Ta3CdN (Cmcm)

Ta3CdN was derived from Ta3ZnN (Cmcm) by replacing Zn by Cd.

The geometry is from r2SCAN (our DFT code, 500 eV cutoff) under symmetry constraints. Single-point runs followed with the hybrid HSE06 (our DFT code). Values from PBEsol (our DFT code) and the machine-learned potential MACE-MPA-0 follow a separate relaxation.

Computing times, on virtual CPUs of a shared AMD EPYC server
Method | k-points | One run
r2SCAN (our DFT code) | 10×10×4 | 97 s on 1 CPU
r2SCAN (VASP) | 10×10×4 | not given
PBEsol (our DFT code) | 10×10×4 | 74 s on 1 CPU
r2SCAN+SOC (our DFT code) | 10×10×4 | 81 s on 4 CPUs
HSE06 (our DFT code) | 10×10×4 | 52 s on 12 CPUs
MACE-MPA-0 | n/a | under 1 s on 1 CPU
One run is the wall time to compute the 10-atom cell from scratch, at fixed geometry with those k-points, plus any analysis of its bands, orbitals and charges, which differs between methods.

HSE06 tends to make a metal's bands too wide and its moments too large, so a GGA is often nearer to measurement. The density of states is a broadened average over interpolated bands, and can be 20% or more from the value at the Fermi level itself.

Orthorhombic, Cmcm (No. 63), with a = 2.996 Å, b = 11.262 Å, c = 9.259 Å
N 4a (0, 0, 0)
Cd 4c (0, 0.2451, 1/4)
Ta 4c (0, 0.0191, 3/4), 8f (0, 0.6285, 0.013)

Property | r2SCAN | HSE06 | PBEsol | MACE-MPA-0
Formation energy (eV/atom) | −0.415 | n/a | −0.436 | −0.324
Volume per atom (Å³) | 15.62 | n/a | 15.32 | 15.67
Bulk modulus (GPa) | n/a | n/a | 205 | 187
Density of states at E_F (states/eV per atom) | 0.33 | 0.25 | 0.41 | n/a
Shear modulus (GPa) | n/a | n/a | 89 | 49
Debye temperature from elasticity (K) | n/a | n/a | 332 | 250
Highest phonon at Γ (cm⁻¹) | n/a | n/a | 696 | 516

It has no band gap in r2SCAN, and the states at the Fermi level are mainly Ta d. It has none in HSE06 either.

At 0 K, PBEsol finds no imaginary vibration at the zone centre.